Relaxed structures from a DFT study of Mo on B's site in BAs (F-43m)

They can include metastable forms, forms that only their symmetry keeps from distorting, and reference structures, such as a clean host or a free molecule. Many lattices were held, and may come from another functional.

A supercell with the defect (32 As, 31 B and 1 Mo atoms, charge -1), relaxed in r2SCAN:
64
Lattice="0 9.573 0 -9.573 0 0 0 0 9.573" pbc="T T T"
B -4.787 0 0
Mo 0 0 0
B -7.133 2.44 0.007
B -4.787 4.787 0
B 0 4.787 0
B -2.44 7.133 0.008
As -3.589 1.194 1.194
As -5.959 3.614 1.193
As -1.194 3.589 1.194
As -8.379 5.984 1.194
As -3.614 5.959 1.193
As -5.984 8.379 1.194
As -8.237 1.336 1.336
As -1.336 8.237 1.336
B -7.133 0.007 2.44
B -9.566 2.44 2.44
B -4.783 2.391 2.391
B -7.182 4.79 2.391
B -2.391 4.783 2.391
B -0.007 7.133 2.44
B -4.79 7.182 2.391
B -2.44 9.566 2.44
As -5.959 1.193 3.615
As -1.194 1.194 3.589
As -8.38 3.614 3.615
As -3.587 3.587 3.587
As -5.986 5.986 3.587
As -1.193 5.959 3.615
As -8.379 8.379 3.589
As -3.614 8.38 3.615
B -4.787 0 4.787
B 0 0 4.787
B -7.182 2.391 4.79
B -2.391 2.391 4.783
B -4.787 4.787 4.787
B 0 4.787 4.787
B -7.182 7.182 4.783
B -2.391 7.182 4.79
As -8.379 1.194 5.985
As -3.614 1.193 5.959
As -5.986 3.587 5.986
As -1.193 3.614 5.959
As -8.38 5.959 5.959
As -3.587 5.986 5.986
As -5.959 8.38 5.959
As -1.194 8.379 5.985
B -2.44 0.007 7.133
B -0.007 2.44 7.133
B -9.566 7.133 7.133
B -7.133 9.566 7.133
B -4.79 2.391 7.182
B -7.182 4.783 7.182
B -2.391 4.79 7.182
B -4.783 7.182 7.182
As -1.336 1.336 8.237
As -8.237 8.237 8.238
As -5.984 1.194 8.38
As -8.379 3.589 8.38
As -3.614 3.614 8.38
As -5.959 5.959 8.38
As -1.194 5.984 8.38
As -3.589 8.379 8.38
B -2.44 2.44 9.566
B -7.133 7.133 9.566

A supercell with the defect (108 As, 107 B and 1 Mo atoms, charge -1), relaxed in r2SCAN:
216
Lattice="0 14.3596 0 -14.3596 0 0 0 0 14.3596" pbc="T T T"
B -9.572 0 0
B -4.788 0 0
Mo 0 0 0
B -11.912 2.448 0.008
B -7.18 2.395 0
B -9.55 4.81 0.002
B 0 4.788 0
B -11.964 7.18 0
B -7.18 7.18 0
B -2.395 7.18 0
B -4.81 9.55 0.002
B 0 9.572 0
B -2.447 11.912 0.008
B -7.18 11.965 0
As -8.376 1.197 1.198
As -3.591 1.194 1.195
As -10.733 3.627 1.196
As -5.986 3.593 1.198
As -1.195 3.591 1.195
As -13.162 5.983 1.198
As -8.366 5.993 1.198
As -3.594 5.985 1.198
As -10.766 8.374 1.198
As -5.993 8.366 1.198
As -1.198 8.376 1.198
As -3.627 10.732 1.196
As -13.165 10.768 1.195
As -8.374 10.766 1.198
As -10.769 13.165 1.195
As -5.984 13.162 1.198
As -13.019 1.341 1.341
As -1.341 13.019 1.341
B -11.912 0.008 2.447
B -7.18 0 2.395
B -14.351 2.448 2.447
B -9.564 2.399 2.398
B -4.787 2.391 2.39
B -11.961 4.795 2.398
B -7.178 4.789 2.395
B -2.39 4.787 2.39
B -9.57 7.181 2.395
B -4.789 7.179 2.395
B 0 7.18 2.395
B -11.969 9.573 2.39
B -7.181 9.571 2.395
B -2.398 9.564 2.398
B -0.008 11.912 2.447
B -9.572 11.969 2.39
B -4.795 11.961 2.398
B -2.447 14.352 2.447
As -10.733 1.196 3.627
As -5.986 1.197 3.594
As -1.195 1.194 3.591
As -13.164 3.627 3.627
As -8.372 3.593 3.593
As -3.587 3.587 3.587
As -10.766 5.987 3.593
As -5.982 5.982 3.591
As -1.197 5.985 3.594
As -13.162 8.374 3.594
As -8.378 8.377 3.591
As -3.593 8.372 3.593
As -1.196 10.732 3.627
As -10.773 10.772 3.587
As -5.988 10.766 3.593
As -13.165 13.165 3.591
As -8.374 13.162 3.594
As -3.627 13.163 3.627
B -9.55 0.002 4.81
B 0 0 4.787
B -11.961 2.399 4.795
B -7.178 2.395 4.789
B -2.39 2.391 4.787
B -14.357 4.81 4.81
B -9.572 4.788 4.788
B -4.784 4.785 4.784
B -11.965 7.181 4.789
B -7.18 7.18 4.787
B -2.395 7.179 4.789
B -0.002 9.55 4.81
B -9.575 9.575 4.784
B -4.788 9.572 4.788
B -11.969 11.969 4.787
B -7.181 11.965 4.789
B -2.398 11.961 4.795
B -4.81 14.358 4.81
As -13.162 1.197 5.984
As -8.366 1.197 5.993
As -3.594 1.197 5.986
As -10.766 3.593 5.988
As -5.982 3.591 5.982
As -1.197 3.593 5.986
As -13.162 5.993 5.993
As -8.376 5.984 5.984
As -3.591 5.982 5.982
As -10.769 8.377 5.982
As -5.984 8.376 5.984
As -1.198 8.366 5.993
As -13.162 10.766 5.986
As -8.378 10.768 5.982
As -3.593 10.766 5.988
As -10.766 13.162 5.986
As -5.993 13.162 5.993
As -1.198 13.162 5.984
B -11.964 0 7.18
B -7.18 0 7.18
B -2.395 0 7.18
B -9.57 2.395 7.181
B -4.789 2.395 7.178
B 0 2.395 7.18
B -11.965 4.789 7.181
B -7.18 4.787 7.18
B -2.395 4.789 7.178
B -9.573 7.18 7.18
B -4.787 7.18 7.18
B 0 7.18 7.18
B -11.965 9.571 7.178
B -7.18 9.573 7.18
B -2.395 9.571 7.181
B -9.57 11.965 7.178
B -4.789 11.965 7.181
B 0 11.965 7.18
As -10.766 1.197 8.374
As -5.993 1.197 8.367
As -1.198 1.197 8.376
As -13.162 3.593 8.374
As -8.378 3.591 8.378
As -3.593 3.593 8.372
As -10.769 5.982 8.378
As -5.984 5.984 8.376
As -1.198 5.993 8.367
As -13.162 8.366 8.367
As -8.376 8.376 8.376
As -3.591 8.377 8.378
As -10.766 10.766 8.372
As -5.982 10.768 8.378
As -1.197 10.766 8.374
As -13.162 13.162 8.376
As -8.366 13.162 8.367
As -3.594 13.162 8.374
B -4.81 0.002 9.549
B -0.002 4.81 9.549
B -14.357 9.55 9.549
B -9.55 14.358 9.549
B 0 0 9.572
B -11.969 2.391 9.572
B -7.181 2.395 9.57
B -2.398 2.399 9.564
B -9.575 4.785 9.575
B -4.788 4.788 9.572
B -11.965 7.179 9.57
B -7.18 7.18 9.573
B -2.395 7.181 9.57
B -9.572 9.572 9.572
B -4.784 9.575 9.575
B -11.961 11.961 9.564
B -7.178 11.965 9.57
B -2.39 11.969 9.572
As -3.627 1.196 10.733
As -1.196 3.627 10.733
As -13.164 10.732 10.733
As -10.733 13.163 10.733
As -13.165 1.194 10.769
As -8.374 1.197 10.766
As -10.773 3.587 10.773
As -5.988 3.593 10.767
As -13.162 5.985 10.766
As -8.378 5.982 10.769
As -3.593 5.987 10.767
As -10.766 8.372 10.767
As -5.982 8.377 10.769
As -1.197 8.374 10.766
As -8.372 10.766 10.767
As -3.587 10.772 10.773
As -5.986 13.162 10.766
As -1.195 13.165 10.769
B -2.447 0.008 11.912
B -0.008 2.448 11.912
B -14.351 11.912 11.912
B -11.912 14.352 11.912
B -7.18 0 11.964
B -9.572 2.391 11.969
B -4.795 2.399 11.961
B -11.969 4.787 11.969
B -7.181 4.789 11.965
B -2.398 4.795 11.961
B -9.57 7.179 11.965
B -4.789 7.181 11.965
B 0 7.18 11.964
B -11.961 9.564 11.961
B -7.178 9.571 11.965
B -2.39 9.573 11.969
B -9.564 11.961 11.961
B -4.787 11.969 11.969
As -1.341 1.341 13.019
As -13.019 13.019 13.019
As -10.769 1.194 13.165
As -5.984 1.197 13.162
As -13.165 3.591 13.165
As -8.374 3.593 13.163
As -3.627 3.627 13.164
As -10.766 5.985 13.163
As -5.993 5.993 13.162
As -1.198 5.983 13.162
As -13.162 8.376 13.162
As -8.366 8.366 13.162
As -3.594 8.374 13.163
As -10.733 10.732 13.164
As -5.986 10.766 13.163
As -1.195 10.768 13.165
As -8.376 13.162 13.162
As -3.591 13.165 13.165
B -2.447 2.448 14.351
B -4.81 4.81 14.357
B -9.55 9.55 14.357
B -11.912 11.912 14.351

A supercell with the defect (32 As, 31 B and 1 Mo atoms, charge -1), relaxed in HSE06 with r2SCAN's correction to the forces for the k-mesh:
64
Lattice="0 9.5368 0 -9.5368 0 0 0 0 9.5368" pbc="T T T"
B -7.105 2.432 0.005
B -4.768 4.769 0
B -2.43 7.107 0.006
As -3.575 1.188 1.19
As -5.937 3.6 1.189
As -1.19 3.573 1.19
As -3.602 5.935 1.189
As -8.349 5.961 1.19
As -5.963 8.347 1.19
As -8.204 1.333 1.335
As -1.333 8.203 1.333
B -7.105 0.007 2.431
B -9.53 2.432 2.431
B -4.764 2.383 2.381
B -7.154 4.772 2.381
B -2.381 4.767 2.381
B -0.006 7.107 2.43
B -4.77 7.156 2.381
B -2.43 9.531 2.43
As -5.937 1.188 3.602
As -1.19 1.188 3.576
As -8.349 3.6 3.602
As -3.575 3.573 3.575
As -1.189 5.935 3.602
As -5.964 5.962 3.575
As -8.349 8.347 3.576
As -3.602 8.348 3.602
B -9.536 0.001 4.768
B -4.768 0 4.768
B -7.154 2.383 4.77
B -2.381 2.383 4.764
B -4.767 4.769 4.767
B 0 4.769 4.768
B -7.154 7.156 4.764
B -2.381 7.156 4.77
As -3.602 1.188 5.937
As -1.189 3.6 5.937
As -8.349 5.935 5.937
As -5.937 8.347 5.937
As -8.349 1.188 5.963
As -5.964 3.573 5.964
As -3.574 5.962 5.964
As -1.19 8.347 5.963
B -2.431 0.007 7.105
B -0.006 2.432 7.104
B -9.53 7.106 7.105
B -7.105 9.531 7.105
B -4.771 2.383 7.154
B -7.154 4.766 7.154
B -2.381 4.772 7.154
B -4.764 7.156 7.154
As -1.335 1.333 8.204
As -8.204 8.202 8.204
As -5.963 1.188 8.349
As -8.349 3.573 8.349
As -3.602 3.6 8.349
As -5.937 5.935 8.349
As -1.19 5.961 8.349
As -3.575 8.347 8.349
Mo -9.534 0.002 9.534
B -4.768 0.001 9.536
B -2.431 2.432 9.53
B -9.536 4.769 9.536
B -7.105 7.106 9.53

A supercell with the defect (32 As, 31 B and 1 Mo atoms, charge -1), relaxed in PBEsol with r2SCAN's correction to the forces for the k-mesh:
64
Lattice="0 9.5552 0 -9.5552 0 0 0 0 9.5552" pbc="T T T"
B -7.118 2.437 0.002
B -4.777 4.778 0
B -2.435 7.12 0.002
Mo -0.003 9.552 0.003
As -3.582 1.19 1.192
As -5.949 3.606 1.193
As -1.192 3.581 1.192
As -3.609 5.947 1.193
As -8.365 5.973 1.192
As -5.974 8.363 1.192
As -8.222 1.333 1.334
As -1.338 8.218 1.338
B -7.12 0.004 2.433
B -9.552 2.436 2.433
B -4.774 2.387 2.385
B -7.168 4.782 2.385
B -2.385 4.775 2.385
B -0.002 7.12 2.435
B -4.78 7.17 2.385
B -2.435 9.553 2.435
As -5.949 1.191 3.608
As -1.192 1.19 3.582
As -8.364 3.606 3.608
As -3.581 3.58 3.581
As -1.193 5.947 3.609
As -5.976 5.974 3.582
As -8.365 8.363 3.582
As -3.609 8.362 3.609
B -9.554 0.001 4.776
B -4.777 0 4.777
B -7.168 2.388 4.78
B -2.385 2.387 4.774
B -4.776 4.779 4.776
B 0 4.778 4.777
B -7.168 7.17 4.774
B -2.385 7.17 4.78
As -3.608 1.191 5.949
As -1.193 3.607 5.949
As -8.364 5.947 5.949
As -5.949 8.362 5.949
As -8.365 1.19 5.974
As -5.975 3.58 5.975
As -3.581 5.974 5.976
As -1.192 8.363 5.974
B -2.433 0.004 7.119
B -0.002 2.437 7.118
B -9.552 7.122 7.119
B -7.118 9.553 7.118
B -4.78 2.388 7.168
B -7.168 4.776 7.168
B -2.385 4.782 7.168
B -4.774 7.17 7.168
As -1.334 1.333 8.222
As -8.222 8.222 8.222
As -5.974 1.19 8.365
As -8.365 3.581 8.365
As -3.608 3.606 8.364
As -5.949 5.947 8.364
As -1.192 5.973 8.365
As -3.582 8.363 8.365
B -4.776 0.001 9.554
B -2.433 2.436 9.552
B -9.554 4.779 9.554
B -7.119 7.122 9.552
